Relaxed structures: CdZn3S4

One point defect at a time was put into CdZn3S4: Cd vacancy; Cd-on-Zn antisite (site 1 of 3); S interstitial. The perfect cell has 32 atoms. Its lattice was held, and the atoms relaxed.

A neutral Cd-on-Zn antisite (site 1 of 3) in CdZn3S4 (P3m1), 32-atom cell, relaxed in PBEsol (GPAW):
{"group": "P3m1", "cell": {"a": 7.709, "c": 12.736}, "sites": [["Cd", "1a", 0, 0, 0.7502], ["Cd", "1b", "1/3", "2/3", 0.2532], ["Cd", "3d", 0.3346, 0.1673, 0.2549], ["S", "1a", 0, 0, 0.9445], ["S", "1b", "1/3", "2/3", 0.4473], ["S", "1c", "2/3", "1/3", 0.1709], ["S", "1c", "2/3", "1/3", 0.6922], ["S", "3d", 0.0003, 0.5001, 0.9326], ["S", "3d", 0.1666, 0.3331, 0.1731], ["S", "3d", 0.1752, 0.3503, 0.6866], ["S", "3d", 0.3339, 0.167, 0.451], ["Zn", "1c", "2/3", "1/3", 0.5101], ["Zn", "1c", "2/3", "1/3", 0.99], ["Zn", "3d", 0.1678, 0.3357, 0.506], ["Zn", "3d", 0.1682, 0.3363, 0.9927], ["Zn", "3d", 0.5001, 0.0002, 0.7503]]}

A neutral S interstitial in CdZn3S4 (P3m1), 32-atom cell, relaxed in PBEsol (GPAW):
33
Lattice="7.7088 0 0 -3.8544 6.676 0 0 0 12.736" pbc="T T T"
S 0.48 0.262 2.076
S 3.974 0.17 2.243
S 1.947 3.462 2.188
S -1.91 3.419 2.29
Cd 2.278 5.844 2.677
Cd 0.042 2.357 3.349
Cd 3.826 2.391 3.374
Cd -1.695 5.609 3.396
S 3.064 5.311 5.056
S 1.025 5.096 5.449
S -0.194 2.083 5.82
S 3.737 2.23 5.872
S -1.833 5.542 5.89
Zn 3.865 0.084 6.634
Zn 1.687 3.186 6.61
Zn 5.684 3.327 6.577
Zn -3.739 6.658 6.624
S 0.024 0.011 8.893
S 3.929 0.027 8.909
S -1.906 3.365 8.889
S 1.93 3.383 8.875
Zn 1.986 1.149 9.55
Zn 0.008 4.481 9.646
Zn 3.883 4.459 9.629
Zn 5.829 1.165 9.657
S 2.053 1.201 11.836
S 3.911 4.513 11.94
S 5.871 1.183 11.966
S 0.042 4.524 11.96
Zn 0.147 0.096 12.558
Zn 1.974 3.378 12.643
Zn 3.915 0.085 12.68
Zn -1.874 3.411 12.716
